Relaxed structures: Sr3ZrAl2O9

In Sr3ZrAl2O9, one Al atom in 4 was replaced by Zn, Cd or Sn. All runs used one cell of 30 atoms, in which the atoms and the lattice relaxed.

Sr3ZrAl2O9 (P-3m1), relaxed in r2SCAN+SOC:
{"group": "P-3m1", "cell": {"a": 5.521, "c": 6.804}, "sites": [["Al", "2d", "1/3", "2/3", 0.1589], ["O", "3e", 0, 0.5, 0], ["O", "6i", 0.1741, 0.3482, 0.3207], ["Sr", "1a", 0, 0, 0], ["Sr", "2d", "1/3", "2/3", 0.679], ["Zr", "1b", 0, 0, 0.5]]}

Sr3ZrAl2O9 (P-3m1), relaxed in HSE06:
{"group": "P-3m1", "cell": {"a": 5.514, "c": 6.795}, "sites": [["Al", "2d", "1/3", "2/3", 0.1601], ["O", "3e", 0, 0.5, 0], ["O", "6i", 0.1737, 0.3474, 0.321], ["Sr", "1a", 0, 0, 0], ["Sr", "2d", "1/3", "2/3", 0.6805], ["Zr", "1b", 0, 0, 0.5]]}

Zn substituting for Al in Sr3ZrAl2O9 (P-3m1), 1 in 4, relaxed in r2SCAN:
30
Lattice="2.7698 -4.7975 0 2.7698 4.7975 0 0 0 13.7598" pbc="T T T"
Al 2.77 1.599 1.058
Sr 2.77 -1.599 2.206
O 1.443 0.836 2.154
O 4.094 0.831 2.154
O 2.773 3.13 2.154
Zr 0 0 3.358
O 2.766 -3.172 4.608
O 1.41 -0.81 4.608
O 4.133 -0.816 4.608
Sr 2.77 1.599 4.735
Zn 2.77 -1.599 5.791
Sr 0 0 6.844
O 2.767 0.071 6.917
O 1.448 2.366 6.917
O 4.095 2.361 6.917
Al 2.77 1.599 8.098
Sr 2.77 -1.599 9.072
O 1.443 0.839 9.147
O 4.092 0.83 9.147
O 2.775 3.129 9.147
Zr 0 0 10.345
O 2.765 -3.127 11.574
O 1.449 -0.831 11.574
O 4.096 -0.839 11.574
Sr 2.77 1.599 11.559
Al 2.77 -1.599 12.67
O 1.384 -2.398 13.746
Sr 0 0 13.741
O 2.771 0 13.746
O 1.385 2.398 13.746

Zn substituting for Al in Sr3ZrAl2O9 (P-3m1), 1 in 4, relaxed in PBEsol:
30
Lattice="2.761 -4.7821 0 2.761 4.7821 0 0 0 13.7149" pbc="T T T"
Al 2.761 1.594 1.051
Sr 2.761 -1.594 2.195
O 1.437 0.83 2.151
O 4.084 0.829 2.151
O 2.761 3.122 2.151
Zr 0 0 3.351
O 2.76 -3.162 4.594
O 1.404 -0.81 4.594
O 4.119 -0.811 4.594
Sr 2.761 1.594 4.727
Zn 2.761 -1.594 5.772
Sr 0 0 6.822
O 2.761 0.067 6.893
O 1.439 2.358 6.893
O 4.083 2.357 6.893
Al 2.761 1.594 8.064
Sr 2.761 -1.594 9.034
O 1.438 0.831 9.116
O 4.083 0.83 9.116
O 2.761 3.121 9.116
Zr 0 0 10.313
O 2.76 -3.12 11.534
O 1.44 -0.831 11.534
O 4.082 -0.832 11.534
Sr 2.761 1.594 11.525
Al 2.761 -1.594 12.631
O 1.38 -2.391 13.702
Sr 0 0 13.696
O 2.761 0 13.702
O 1.381 2.391 13.702

Zn substituting for Al in Sr3ZrAl2O9 (P-3m1), 1 in 4, relaxed in r2SCAN+SOC:
30
Lattice="2.7696 -4.7972 0 2.7696 4.7972 0 0 0 13.7578" pbc="T T T"
Al 2.77 1.599 1.058
Sr 2.77 -1.599 2.206
O 1.446 0.83 2.154
O 4.097 0.837 2.154
O 2.765 3.13 2.154
Zr 0 0 3.358
O 2.775 -3.171 4.607
O 1.405 -0.818 4.607
O 4.128 -0.808 4.607
Sr 2.77 1.599 4.733
Zn 2.77 -1.599 5.789
Sr 0 0 6.844
O 2.774 0.071 6.916
O 1.444 2.359 6.916
O 4.091 2.367 6.916
Al 2.77 1.599 8.097
Sr 2.77 -1.599 9.072
O 1.449 0.827 9.146
O 4.098 0.841 9.146
O 2.762 3.129 9.146
Zr 0 0 10.344
O 2.776 -3.127 11.573
O 1.443 -0.841 11.573
O 4.09 -0.829 11.573
Sr 2.77 1.599 11.558
Al 2.77 -1.599 12.667
O 1.385 -2.4 13.744
Sr 0 0 13.739
O 2.769 0 13.744
O 1.386 2.399 13.744

Sn substituting for Al in Sr3ZrAl2O9 (P-3m1), 1 in 4, relaxed in r2SCAN:
30
Lattice="2.7913 -4.8383 0.0011 2.7936 4.8396 0.0016 0.0066 0.0007 13.7563" pbc="T T T"
O 2.78 -0.003 0.002
Al 2.794 1.623 1.063
Sr 2.79 -1.606 2.124
O 4.163 0.896 2.131
O 2.815 3.191 2.094
O 1.493 0.869 2.222
Zr 5.57 -0.006 3.337
O 4.046 -0.876 4.418
O 1.285 -0.922 4.641
Sr 2.78 1.607 4.62
O 2.737 -3.315 4.708
Sn 2.784 -1.617 5.81
Sr 0.008 0.005 6.941
O 2.829 0.123 6.871
O 1.528 2.474 6.92
O 1.42 -2.408 7.09
Al 2.8 1.62 8.059
O 1.415 0.823 9.08
Sr 2.801 -1.608 9.195
O 4.082 0.792 9.178
O 2.767 3.12 9.213
Zr 5.587 0.003 10.346
O 2.81 -3.129 11.536
O 1.487 -0.812 11.552
O 4.153 -0.823 11.605
Sr 2.798 1.619 11.552
Al 2.799 -1.605 12.653
Sr 2.8 -4.828 13.724
O 4.175 -2.434 13.743
O 4.185 2.42 13.698

Sn substituting for Al in Sr3ZrAl2O9 (P-3m1), 1 in 4, relaxed in PBEsol:
30
Lattice="2.7769 -4.8219 0.0048 2.7872 4.8278 0.0006 0.0134 -0.006 13.7229" pbc="T T T"
O 2.778 -0.005 0.022
Al 2.786 1.628 1.058
O 2.788 3.218 2.048
Sr 2.775 -1.594 2.109
O 1.498 0.876 2.241
O 4.164 0.946 2.151
Zr 5.549 -0.004 3.335
O 3.99 -0.877 4.351
O 1.246 -1.032 4.591
Sr 2.761 1.594 4.587
O 2.79 -3.373 4.774
Sn 2.775 -1.615 5.793
O 2.787 0.171 6.788
Sr 0.017 0.004 6.937
O 1.561 2.55 6.927
O 1.451 -2.391 7.127
Al 2.796 1.614 8.04
O 1.396 0.81 9.035
O 4.058 0.733 9.14
Sr 2.803 -1.61 9.188
O 2.781 3.075 9.241
Zr 5.572 0 10.326
O 2.794 -3.11 11.486
O 1.493 -0.785 11.532
Sr 2.794 1.612 11.532
O 4.152 -0.813 11.594
Al 2.793 -1.6 12.629
Sr 2.791 -4.81 13.694
O 4.155 -2.448 13.705
O 4.172 2.408 13.654

Sn substituting for Al in Sr3ZrAl2O9 (P-3m1), 1 in 4, relaxed in r2SCAN+SOC:
30
Lattice="2.7911 -4.8383 0.0007 2.7934 4.8396 0.0019 0.0063 0.0018 13.7563" pbc="T T T"
O 2.779 -0.004 0.001
Al 2.795 1.622 1.063
Sr 2.79 -1.607 2.124
O 4.167 0.894 2.125
O 2.816 3.188 2.098
O 1.496 0.865 2.224
Zr 5.569 -0.006 3.338
O 4.036 -0.869 4.413
Sr 2.779 1.607 4.619
O 2.732 -3.31 4.702
O 1.276 -0.919 4.652
Sn 2.783 -1.616 5.81
Sr 0.008 0.006 6.94
O 2.833 0.122 6.874
O 1.532 2.473 6.913
O 1.426 -2.411 7.093
Al 2.8 1.621 8.059
O 1.413 0.825 9.078
Sr 2.801 -1.607 9.195
O 4.079 0.794 9.182
O 2.765 3.122 9.21
Zr 5.586 0.004 10.346
O 2.812 -3.129 11.536
O 1.488 -0.812 11.55
O 4.154 -0.823 11.606
Sr 2.797 1.62 11.552
Al 2.8 -1.604 12.653
Sr 2.8 -4.828 13.723
O 4.175 -2.433 13.746
O 4.184 2.422 13.697

Sn substituting for Al in Sr3ZrAl2O9 (P-3m1), 1 in 4, relaxed in HSE06:
30
Lattice="2.7885 -4.8332 0.0009 2.7887 4.8333 0.0018 0.0068 0.0013 13.731" pbc="T T T"
Al 2.792 1.619 1.072
Sr 2.787 -1.605 2.127
O 4.164 0.887 2.117
O 2.81 3.187 2.089
O 1.487 0.859 2.211
Zr 5.56 -0.009 3.34
O 4.035 -0.87 4.402
O 1.277 -0.918 4.633
Sr 2.778 1.607 4.646
O 2.729 -3.307 4.686
Sn 2.78 -1.615 5.795
Sr 0.008 0.006 6.926
O 2.829 0.114 6.864
O 1.526 2.47 6.898
O 1.426 -2.41 7.075
Al 2.797 1.62 8.042
Sr 2.799 -1.605 9.148
O 1.41 0.825 9.073
O 4.077 0.796 9.176
O 2.759 3.125 9.198
Zr 5.579 0.002 10.321
O 2.81 -3.133 11.523
O 1.481 -0.814 11.531
Sr 2.794 1.617 11.526
O 4.15 -0.822 11.586
Al 2.795 -1.603 12.623
Sr 2.799 -4.823 13.703
O 4.172 -2.428 13.718
O 2.783 -0.002 13.727
O 4.18 2.418 13.674
